Relaxed structures: Hf2ZrCN2

Films of Hf2ZrCN2 with (110) faces were cut to different thicknesses. Each has the bulk's composition, and bare surfaces. The in-plane lattice was held at the bulk's, and all atoms relaxed.

Hf2ZrCN2 (I4mm), relaxed in r2SCAN (VASP):
{"group": "I4mm", "cell": {"a": 3.232, "c": 13.79}, "sites": [["C", "2a", 0, 0, 0.1689], ["Hf", "2a", 0, 0, 0.3306], ["Hf", "2a", 0, 0, 0.6664], ["N", "2a", 0, 0, 0.4973], ["N", "2a", 0, 0, 0.8338], ["Zr", "2a", 0, 0, 0.0031]]}

The (110) surface of Hf2ZrCN2 (I4mm), 4.5 Å film, relaxed in r2SCAN (VASP):
12
Lattice="7.2641 0.0033 0 -1.44 4.338 0 0 0 15.2728" pbc="T T F"
C 4.332 1.438 6.431
N 0.014 0.005 6.482
Hf 2.202 0.731 6.576
Zr 6.504 2.159 6.56
N 1.477 2.898 6.588
Hf 3.662 3.624 6.58
N 2.197 0.729 8.685
Hf 4.382 1.455 8.693
Hf 1.482 2.9 8.696
Zr 5.784 4.328 8.713
N -0.706 2.174 8.791
C 3.612 3.607 8.842

The (110) surface of Hf2ZrCN2 (I4mm), 6.8 Å film, relaxed in r2SCAN (VASP):
18
Lattice="7.2641 0.0033 0 -1.44 4.338 0 0 0 17.5457" pbc="T T F"
N 0.031 0.01 6.434
C 4.33 1.437 6.414
N 1.471 2.896 6.508
Hf 2.202 0.731 6.632
Zr 6.517 2.163 6.597
Hf 3.636 3.615 6.579
N 2.18 0.724 8.773
Hf 4.387 1.456 8.773
N -0.685 2.181 8.773
Hf 1.5 2.906 8.773
C 3.61 3.606 8.773
Zr 5.77 4.323 8.773
Hf 2.202 0.731 10.913
Zr 6.517 2.163 10.949
N 1.471 2.896 11.038
Hf 3.636 3.615 10.966
N 0.031 0.01 11.112
C 4.33 1.437 11.132

The (110) surface of Hf2ZrCN2 (I4mm), 9.1 Å film, relaxed in r2SCAN (VASP):
24
Lattice="7.2641 0.0033 0 -1.44 4.338 0 0 0 19.8185" pbc="T T F"
C 4.333 1.438 6.404
N 0.031 0.01 6.471
N 1.463 2.893 6.545
Hf 2.203 0.731 6.621
Zr 6.518 2.163 6.573
Hf 3.633 3.614 6.572
N 2.18 0.724 8.699
N -0.683 2.181 8.68
C 3.609 3.606 8.71
Hf 4.383 1.455 8.811
Hf 1.505 2.908 8.825
Zr 5.769 4.323 8.832
Hf 2.225 0.739 10.994
Zr 6.489 2.154 10.986
Hf 3.663 3.624 11.008
N 0.037 0.012 11.138
C 4.329 1.437 11.108
N 1.46 2.893 11.119
Hf 4.353 1.445 13.247
Hf 1.483 2.9 13.197
Zr 5.798 4.333 13.245
N 2.183 0.724 13.273
N -0.689 2.179 13.348
C 3.613 3.607 13.415
